Relaxed structures: Y8Si3PTe4

One point defect at a time was put into Y8Si3PTe4: Te-on-Si antisite; Te vacancy (site 2 of 2); Si interstitial. The perfect cell has 32 atoms. Its lattice was held, and the atoms relaxed.

Y8Si3PTe4 (R-3m), relaxed in r2SCAN:
{"group": "R-3m", "cell": {"a": 8.422, "c": 21.22}, "sites": [["P", "3b", 0, 0, 0.5], ["Si", "9d", 0, 0.5, 0.5], ["Te", "3a", 0, 0, 0], ["Te", "9e", 0, 0.5, 0], ["Y", "6c", 0, 0, 0.2398], ["Y", "18h", 0.0004, 0.5002, 0.7613]]}

A neutral Te-on-Si antisite in Y8Si3PTe4 (R-3m), 32-atom cell, relaxed in r2SCAN:
{"group": "C2/m", "cell": {"a": 14.587, "b": 8.422, "c": 14.959, "beta": 108.97}, "sites": [["P", "2b", 0, 0.5, 0], ["P", "2c", 0, 0, 0.5], ["Si", "2d", 0, 0.5, 0.5], ["Si", "4e", 0.25, 0.25, 0], ["Si", "4f", 0.25, 0.25, 0.5], ["Te", "2a", 0, 0, 0], ["Te", "4i", 0.248, 0, 0.7438], ["Te", "4i", 0.2486, 0, 0.2487], ["Te", "8j", 0, 0.2489, 0.2489], ["Y", "4i", 0.1293, 0.5, 0.3916], ["Y", "4i", 0.1305, 0.5, 0.8915], ["Y", "4i", 0.131, 0, 0.3925], ["Y", "4i", 0.1386, 0, 0.8867], ["Y", "8j", 0.1185, 0.2521, 0.6069], ["Y", "8j", 0.1258, 0.2656, 0.112]]}

A neutral Te-on-Si antisite in Y8Si3PTe4 (R-3m), 32-atom cell, relaxed in PBEsol:
{"group": "C2/m", "cell": {"a": 14.366, "b": 8.294, "c": 14.737, "beta": 108.96}, "sites": [["P", "2b", 0, 0.5, 0], ["P", "2c", 0, 0, 0.5], ["Si", "2d", 0, 0.5, 0.5], ["Si", "4e", 0.25, 0.25, 0], ["Si", "4f", 0.25, 0.25, 0.5], ["Te", "2a", 0, 0, 0], ["Te", "4i", 0.2478, 0, 0.7431], ["Te", "4i", 0.2487, 0, 0.2489], ["Te", "8j", 0.0001, 0.249, 0.2492], ["Y", "4i", 0.1289, 0.5, 0.3906], ["Y", "4i", 0.1298, 0.5, 0.8905], ["Y", "4i", 0.1302, 0, 0.3915], ["Y", "4i", 0.1376, 0, 0.8855], ["Y", "8j", 0.1185, 0.2513, 0.6078], ["Y", "8j", 0.1254, 0.2653, 0.1129]]}

A neutral Te vacancy (site 2 of 2) in Y8Si3PTe4 (R-3m), 32-atom cell, relaxed in r2SCAN:
{"group": "C2/m", "cell": {"a": 14.587, "b": 8.422, "c": 14.959, "beta": 108.97}, "sites": [["P", "4i", 0.2497, 0, 0.749], ["Si", "4i", 0.249, 0.5, 0.7464], ["Si", "8j", 0.0001, 0.2493, 0.2514], ["Te", "2a", 0, 0, 0], ["Te", "2b", 0, 0.5, 0], ["Te", "2d", 0, 0.5, 0.5], ["Te", "4e", 0.25, 0.25, 0], ["Te", "4f", 0.25, 0.25, 0.5], ["Y", "4i", 0.119, 0, 0.8569], ["Y", "4i", 0.1191, 0, 0.3612], ["Y", "4i", 0.1192, 0.5, 0.3584], ["Y", "4i", 0.12, 0.5, 0.859], ["Y", "8j", 0.13, 0.2484, 0.6409], ["Y", "8j", 0.1307, 0.2493, 0.1426]]}

A neutral Te vacancy (site 2 of 2) in Y8Si3PTe4 (R-3m), 32-atom cell, relaxed in PBEsol:
{"group": "C2/m", "cell": {"a": 14.366, "b": 8.294, "c": 14.737, "beta": 108.96}, "sites": [["P", "4i", 0.2496, 0, 0.749], ["Si", "4i", 0.2488, 0.5, 0.7462], ["Si", "8j", 0.0002, 0.2493, 0.2514], ["Te", "2a", 0, 0, 0], ["Te", "2b", 0, 0.5, 0], ["Te", "2d", 0, 0.5, 0.5], ["Te", "4e", 0.25, 0.25, 0], ["Te", "4f", 0.25, 0.25, 0.5], ["Y", "4i", 0.1197, 0, 0.3618], ["Y", "4i", 0.1199, 0, 0.858], ["Y", "4i", 0.1202, 0.5, 0.3595], ["Y", "4i", 0.1204, 0.5, 0.8603], ["Y", "8j", 0.1301, 0.248, 0.6404], ["Y", "8j", 0.1307, 0.2501, 0.1415]]}

A neutral Si interstitial in Y8Si3PTe4 (R-3m), 32-atom cell, relaxed in r2SCAN:
33
Lattice="4.2109 7.2934 0 4.2109 -7.2934 0 0 -4.8623 -14.1466" pbc="T T T"
Te 0.037 -4.841 -14.13
Te 4.246 -4.743 -14.038
Te 2.227 -1.245 -14.038
Te 2.179 -8.466 -13.913
Y 4.261 -9.719 -12.077
Y 2.135 -6.037 -12.077
Y 6.369 -6.048 -12.095
Y 4.279 -2.392 -12.047
P 4.267 -7.261 -10.582
Si 6.376 -3.651 -10.561
Si 4.237 0.054 -10.561
Si 2.156 -3.617 -10.541
Y 4.272 -4.847 -9.057
Y 2.149 -1.17 -9.057
Y 6.344 -1.2 -9.115
Y 4.253 2.455 -9.019
Te 4.172 -9.636 -7.124
Te 2.163 -6.156 -7.124
Te 4.28 -2.391 -7.089
Te 2.153 1.243 -7.031
Y 2.045 -3.682 -5.468
Y 4.251 -7.27 -5.077
Y 6.382 -3.592 -5.044
Y 4.291 0.03 -5.044
P 4.127 2.383 -3.588
Si 4.249 -4.769 -3.545
Si 2.205 -1.229 -3.545
Si 6.427 -1.151 -3.511
Si 2.502 -3.418 -2.888
Y 2.152 1.242 -1.963
Y 6.305 1.285 -1.962
Y 4.265 4.818 -1.962
Y 4.569 -2.224 -1.733

A neutral Si interstitial in Y8Si3PTe4 (R-3m), 32-atom cell, relaxed in PBEsol:
33
Lattice="4.1472 7.1832 0 4.1472 -7.1832 0 0 -4.7888 -13.9373" pbc="T T T"
Te 0.095 -4.734 -13.857
Te 4.158 -4.718 -13.841
Te 2.14 -1.223 -13.841
Te 2.147 -8.338 -13.739
Y 4.21 -9.543 -11.889
Y 6.27 -5.958 -11.942
Y 2.135 -5.949 -11.889
Y 4.215 -2.356 -11.905
P 4.233 -7.134 -10.42
Si 2.137 -3.555 -10.381
Si 6.284 -3.591 -10.419
Si 4.18 0.054 -10.419
Y 6.29 -1.157 -9.009
Y 4.222 -4.767 -8.899
Y 2.13 -1.144 -8.899
Y 4.197 2.423 -8.875
Te 4.1 -9.48 -7.022
Te 2.134 -6.075 -7.022
Te 4.335 -2.286 -7.02
Te 2.132 1.231 -6.916
Y 2.153 -3.546 -5.562
Y 4.192 -7.157 -4.99
Y 6.312 -3.558 -4.948
Y 4.222 0.062 -4.948
Si 4.13 -4.708 -3.488
Si 2.136 -1.252 -3.488
P 4.233 2.444 -3.475
Si 6.285 -1.16 -3.431
Si 2.158 -3.543 -2.969
Y 2.135 1.233 -1.932
Y 4.328 -2.29 -1.764
Y 6.262 1.15 -1.806
Y 4.127 4.848 -1.806
